Relaxed structures: Ti3Mo3PtAl

In Ti3Mo3PtAl, one Al atom in 4 was replaced by Ga or Cd. All runs used one cell of 32 atoms, in which the atoms and the lattice relaxed.

Ti3Mo3PtAl (R3), relaxed in PBEsol:
{"group": "R3", "cell": {"a": 7.01, "c": 8.6}, "sites": [["Al", "3a", 0, 0, 0.5002], ["Mo", "9b", 0.0018, 0.7556, 0.2504], ["Pt", "3a", 0, 0, 0.9916], ["Ti", "9b", 0.0026, 0.257, 0.7524]]}

Ti3Mo3PtAl (R3), relaxed in HISS:
{"group": "R3", "cell": {"a": 7.025, "c": 8.591}, "sites": [["Al", "3a", 0, 0, 0.5008], ["Mo", "9b", 0.089, 0.6688, 0.4159], ["Pt", "3a", 0, 0, 0.0107], ["Ti", "9b", 0.0784, 0.4077, 0.9136]]}

Ti3Mo3PtAl (R3), relaxed in HSE06:
{"group": "R3", "cell": {"a": 7.037, "c": 8.619}, "sites": [["Al", "3a", 0, 0, 0.4996], ["Mo", "9b", 0.0025, 0.7562, 0.2506], ["Pt", "3a", 0, 0, 0.9899], ["Ti", "9b", 0.004, 0.2589, 0.7529]]}

Ga substituting for Al in Ti3Mo3PtAl (R3), 1 in 4, relaxed in r2SCAN:
{"group": "R3", "cell": {"a": 14.11, "c": 8.655}, "sites": [["Al", "9b", 0.0002, 0.5002, 0.4999], ["Ga", "3a", 0, 0, 0.4971], ["Mo", "9b", 0.0008, 0.6232, 0.7498], ["Mo", "9b", 0.0015, 0.1235, 0.7499], ["Mo", "9b", 0.0436, 0.2113, 0.0829], ["Mo", "9b", 0.1671, 0.455, 0.0821], ["Pt", "3a", 0, 0, 0.0102], ["Pt", "9b", 0.0002, 0.5002, 0.0098], ["Ti", "9b", 0.0014, 0.8726, 0.2477], ["Ti", "9b", 0.0015, 0.3727, 0.2473], ["Ti", "9b", 0.0376, 0.8323, 0.5809], ["Ti", "9b", 0.1685, 0.7062, 0.5806]]}

Ga substituting for Al in Ti3Mo3PtAl (R3), 1 in 4, relaxed in PBEsol:
{"group": "R3", "cell": {"a": 14.014, "c": 8.595}, "sites": [["Al", "9b", 0.0002, 0.5001, 0.4996], ["Ga", "3a", 0, 0, 0.497], ["Mo", "9b", 0.0007, 0.6232, 0.75], ["Mo", "9b", 0.0012, 0.1233, 0.7499], ["Mo", "9b", 0.0437, 0.2111, 0.083], ["Mo", "9b", 0.167, 0.4553, 0.0826], ["Pt", "3a", 0, 0, 0.009], ["Pt", "9b", 0.0002, 0.5002, 0.0087], ["Ti", "9b", 0.0012, 0.8728, 0.2481], ["Ti", "9b", 0.0012, 0.3727, 0.2475], ["Ti", "9b", 0.0379, 0.8326, 0.5809], ["Ti", "9b", 0.1682, 0.7063, 0.5809]]}

Ga substituting for Al in Ti3Mo3PtAl (R3), 1 in 4, relaxed in HISS:
{"group": "R3", "cell": {"a": 14.041, "c": 8.592}, "sites": [["Al", "9b", 0.0004, 0.5003, 0.5005], ["Ga", "3a", 0, 0, 0.4981], ["Mo", "9b", 0.0006, 0.6233, 0.7497], ["Mo", "9b", 0.0017, 0.1239, 0.7499], ["Mo", "9b", 0.0435, 0.2112, 0.0831], ["Mo", "9b", 0.1667, 0.4544, 0.081], ["Pt", "3a", 0, 0, 0.0113], ["Pt", "9b", 0.0002, 0.5002, 0.011], ["Ti", "9b", 0.0018, 0.8724, 0.247], ["Ti", "9b", 0.002, 0.3729, 0.247], ["Ti", "9b", 0.0372, 0.8318, 0.5808], ["Ti", "9b", 0.169, 0.7059, 0.5802]]}

Ga substituting for Al in Ti3Mo3PtAl (R3), 1 in 4, relaxed in HSE06:
{"group": "R3", "cell": {"a": 14.067, "c": 8.618}, "sites": [["Al", "9b", 0.0003, 0.5002, 0.5002], ["Ga", "3a", 0, 0, 0.4979], ["Mo", "9b", 0.0008, 0.6231, 0.7498], ["Mo", "9b", 0.0019, 0.124, 0.7502], ["Mo", "9b", 0.0436, 0.2114, 0.0832], ["Mo", "9b", 0.1669, 0.4543, 0.0812], ["Pt", "3a", 0, 0, 0.0107], ["Pt", "9b", 0.0002, 0.5002, 0.0104], ["Ti", "9b", 0.0018, 0.8723, 0.2471], ["Ti", "9b", 0.0019, 0.3727, 0.2472], ["Ti", "9b", 0.0373, 0.8318, 0.5809], ["Ti", "9b", 0.1689, 0.7059, 0.5803]]}

Cd substituting for Al in Ti3Mo3PtAl (R3), 1 in 4, relaxed in r2SCAN:
{"group": "R3", "cell": {"a": 14.151, "c": 8.688}, "sites": [["Al", "9b", 0.0007, 0.5008, 0.4991], ["Cd", "3a", 0, 0, 0.4946], ["Mo", "9b", 0.0036, 0.1279, 0.7556], ["Mo", "9b", 0.0428, 0.2111, 0.0837], ["Mo", "9b", 0.0443, 0.7109, 0.0831], ["Mo", "9b", 0.1636, 0.4482, 0.0774], ["Pt", "3a", 0, 0, 0.0108], ["Pt", "9b", 0.0006, 0.5004, 0.0102], ["Ti", "9b", 0.0003, 0.8695, 0.2439], ["Ti", "9b", 0.0016, 0.3735, 0.2481], ["Ti", "9b", 0.0387, 0.8305, 0.5839], ["Ti", "9b", 0.1688, 0.706, 0.5797]]}

Cd substituting for Al in Ti3Mo3PtAl (R3), 1 in 4, relaxed in PBEsol:
{"group": "R3", "cell": {"a": 14.054, "c": 8.625}, "sites": [["Al", "9b", 0.0006, 0.5007, 0.499], ["Cd", "3a", 0, 0, 0.4949], ["Mo", "9b", 0.0032, 0.1277, 0.7556], ["Mo", "9b", 0.0429, 0.2108, 0.0838], ["Mo", "9b", 0.0442, 0.7107, 0.0834], ["Mo", "9b", 0.1635, 0.4488, 0.0781], ["Pt", "3a", 0, 0, 0.0097], ["Pt", "9b", 0.0005, 0.5004, 0.0091], ["Ti", "9b", 0.0002, 0.8699, 0.2444], ["Ti", "9b", 0.0014, 0.3734, 0.2484], ["Ti", "9b", 0.039, 0.8308, 0.5836], ["Ti", "9b", 0.1685, 0.706, 0.5798]]}

Cd substituting for Al in Ti3Mo3PtAl (R3), 1 in 4, relaxed in HISS:
{"group": "R3", "cell": {"a": 14.07, "c": 8.638}, "sites": [["Al", "9b", 0.0015, 0.5011, 0.4993], ["Cd", "3a", 0, 0, 0.4943], ["Mo", "9b", 0.0038, 0.1278, 0.7557], ["Mo", "9b", 0.0425, 0.2113, 0.084], ["Mo", "9b", 0.0442, 0.7108, 0.0834], ["Mo", "9b", 0.1634, 0.4468, 0.0763], ["Pt", "3a", 0, 0, 0.0117], ["Pt", "9b", 0.0012, 0.5003, 0.0116], ["Ti", "9b", 0.0004, 0.8686, 0.2428], ["Ti", "9b", 0.0022, 0.3742, 0.2474], ["Ti", "9b", 0.0377, 0.8301, 0.5847], ["Ti", "9b", 0.1694, 0.706, 0.5795]]}

Cd substituting for Al in Ti3Mo3PtAl (R3), 1 in 4, relaxed in HSE06:
{"group": "R3", "cell": {"a": 14.103, "c": 8.657}, "sites": [["Al", "9b", 0.0012, 0.501, 0.4992], ["Cd", "3a", 0, 0, 0.4947], ["Mo", "9b", 0.0042, 0.1283, 0.756], ["Mo", "9b", 0.0424, 0.2112, 0.0845], ["Mo", "9b", 0.0445, 0.711, 0.0832], ["Mo", "9b", 0.1635, 0.447, 0.0762], ["Pt", "3a", 0, 0, 0.0111], ["Pt", "9b", 0.0008, 0.5004, 0.011], ["Ti", "9b", 0.0005, 0.8689, 0.243], ["Ti", "9b", 0.002, 0.3737, 0.248], ["Ti", "9b", 0.0381, 0.8301, 0.5843], ["Ti", "9b", 0.1693, 0.7058, 0.5794]]}
